Relaxed structures: Sn2SbCl

In Sn2SbCl, a fraction x of the Cl atoms was replaced by Br. Every composition used one cell of 16 atoms with 4 of these sites, and the atoms and the lattice relaxed.

Sn2SbCl (R-3m), relaxed in PBE (VASP):
{"group": "R-3m", "cell": {"a": 4.488, "c": 21.104}, "sites": [["Cl", "3a", 0, 0, 0], ["Sb", "3b", 0, 0, 0.5], ["Sn", "6c", 0, 0, 0.245]]}

Sn4Sb2BrCl (P2/m), relaxed in PBE (VASP):
{"group": "P2/m", "cell": {"a": 7.679, "b": 4.482, "c": 7.788, "beta": 109.69}, "sites": [["Br", "1a", 0, 0, 0], ["Cl", "1f", 0, 0.5, 0.5], ["Sb", "1e", 0.5, 0.5, 0], ["Sb", "1g", 0.5, 0, 0.5], ["Sn", "2m", 0.2698, 0, 0.7538], ["Sn", "2n", 0.2723, 0.5, 0.2597]]}

Sn2SbBr (R-3m), relaxed in PBE (VASP):
{"group": "R-3m", "cell": {"a": 4.501, "c": 22.107}, "sites": [["Br", "3a", 0, 0, 0], ["Sb", "3b", 0, 0, 0.5], ["Sn", "6c", 0, 0, 0.2413]]}
